Crystal record: BaCa2Sn (Cmcm)

The starting structure is a calculated one from the Alexandria database (agm003636036).

Method
r2SCAN: meta-GGA DFT (our DFT code), gave the structure
PBEsol: plane-wave DFT (our DFT code), relaxed for itself
PET-OMat-S: machine-learned potential, relaxed for itself
SOGGA: plane-wave DFT (VASP), at the r2SCAN geometry

Computing times, on virtual CPUs of a shared AMD EPYC server
Method | k-points | One run
r2SCAN (our DFT code) | 8×8×4 | 2 min on 1 CPU
r2SCAN (VASP) | 8×8×4 | not given
PBEsol (our DFT code) | 8×8×4 | 83 s on 1 CPU
SOGGA (VASP) | 8×8×4 | not given
r2SCAN+SOC (our DFT code) | 8×8×4 | 81 s on 4 CPUs
HSE06 (our DFT code) | 8×8×4 | 70 s on 12 CPUs
PET-OMat-S | n/a | under 1 s on 1 CPU
One run is the wall time to compute the 8-atom cell from scratch, at fixed geometry with those k-points, plus any analysis of its bands, orbitals and charges, which differs between methods.

SOGGA is a GGA for solids, which keeps the gradient expansion to second order. The density of states is a broadened average over interpolated bands, and can be 20% or more from the value at the Fermi level itself.

Structure
The crystal is orthorhombic (Cmcm). Its primitive cell in POSCAR format:
BaCa2Sn
1.0
2.5846 -6.7905 0
2.5846 6.7905 0
0 0 9.1222
Ca Sn Ba
4 2 2
Direct
0.6535 0.3465 0.0538
0.3465 0.6535 0.9462
0.3465 0.6535 0.5538
0.6535 0.3465 0.4462
0.2211 0.7789 0.25
0.7789 0.2211 0.75
0.9428 0.0572 0.25
0.0572 0.9428 0.75

Stability
At 0 K, PBEsol finds no imaginary vibration at the zone centre.

Properties
Property | Method and value
Formation energy (eV/atom) | r2SCAN gives −0.553, PBEsol gives −0.488, PET-OMat-S gives −0.458
Volume per atom (Å³) | r2SCAN gives 40.03, PBEsol gives 38.18, PET-OMat-S gives 40.29
Bulk modulus (GPa) | PBEsol gives 23, PET-OMat-S gives 21
Density of states at E_F (states/eV per atom) | r2SCAN gives 0.35, PBEsol gives 0.60, SOGGA gives 0.60
Shear modulus (GPa) | PBEsol gives 13, PET-OMat-S gives 13
Debye temperature from elasticity (K) | PBEsol gives 183, PET-OMat-S gives 185
Highest phonon at Γ (cm⁻¹) | PBEsol gives 178, PET-OMat-S gives 167

It has no band gap in r2SCAN.